Relaxed structures: Mg2Co3Ga

Films of Mg2Co3Ga with (10-10) faces were cut to different thicknesses. Each has the bulk's composition, and bare surfaces. Indices refer to the conventional cell of the ordered crystal (P63/mmc). The in-plane lattice was held at the bulk's, and all atoms relaxed.

The (10-10) surface of Mg2Co3Ga (P63/mmc), 4.2 Å film, spin-polarized, relaxed in PBEsol:
12
Lattice="4.8692 0 0 0 7.8426 0 0 0 15.9123" pbc="T T F"
Mg 0 0.26 6.45
Mg 0 3.661 6.45
Co 2.435 1.961 6.461
Co 1.088 5.882 7.691
Co 3.781 5.882 7.691
Ga 2.435 0 7.956
Ga 2.435 3.921 7.956
Co 1.088 1.961 8.221
Co 3.781 1.961 8.221
Mg 0 4.181 9.462
Co 2.435 5.882 9.451
Mg 0 7.582 9.462

The (10-10) surface of Mg2Co3Ga (P63/mmc), 8.4 Å film, spin-polarized, relaxed in PBEsol:
24
Lattice="4.8692 0 0 0 7.8426 0 0 0 20.1272" pbc="T T F"
Mg 0 0.413 6.52
Mg 0 3.509 6.52
Co 2.435 1.961 6.653
Co 1.116 5.882 7.453
Co 3.753 5.882 7.453
Ga 2.435 3.96 7.857
Ga 2.435 7.803 7.857
Co 1.153 1.961 8.603
Co 3.716 1.961 8.603
Mg 0 4.448 9.426
Mg 0 7.316 9.426
Co 2.435 5.882 9.455
Mg 2.435 0.527 10.701
Co 0 1.961 10.672
Mg 2.435 3.395 10.701
Co 1.281 5.882 11.524
Co 3.588 5.882 11.524
Ga 0 0.039 12.27
Ga 0 3.882 12.27
Co 1.319 1.961 12.674
Co 3.551 1.961 12.674
Co 0 5.882 13.474
Mg 2.435 4.334 13.607
Mg 2.435 7.43 13.607

The (10-10) surface of Mg2Co3Ga (P63/mmc), 12.6 Å film, spin-polarized, relaxed in PBEsol:
36
Lattice="4.8692 0 0 0 7.8426 0 0 0 24.3421" pbc="T T F"
Mg 0 0.423 6.525
Mg 0 3.498 6.525
Co 2.435 1.961 6.671
Co 1.118 5.882 7.422
Co 3.751 5.882 7.422
Ga 2.435 3.961 7.867
Ga 2.435 7.803 7.867
Co 1.166 1.961 8.64
Co 3.703 1.961 8.64
Mg 0 4.443 9.405
Co 2.435 5.882 9.433
Mg 0 7.321 9.405
Mg 2.435 0.536 10.749
Co 0 1.961 10.688
Mg 2.435 3.385 10.749
Co 1.274 5.882 11.482
Co 3.595 5.882 11.482
Ga 0 0 12.171
Ga 0 3.921 12.171
Co 1.274 1.961 12.86
Co 3.595 1.961 12.86
Mg 2.435 4.457 13.593
Mg 2.435 7.307 13.593
Co 0 5.882 13.654
Mg 0 0.521 14.937
Co 2.435 1.961 14.909
Mg 0 3.4 14.937
Co 1.166 5.882 15.702
Co 3.703 5.882 15.702
Ga 2.435 0.04 16.475
Ga 2.435 3.882 16.475
Co 1.118 1.961 16.92
Co 3.751 1.961 16.92
Co 2.435 5.882 17.671
Mg 0 4.345 17.817
Mg 0 7.419 17.817
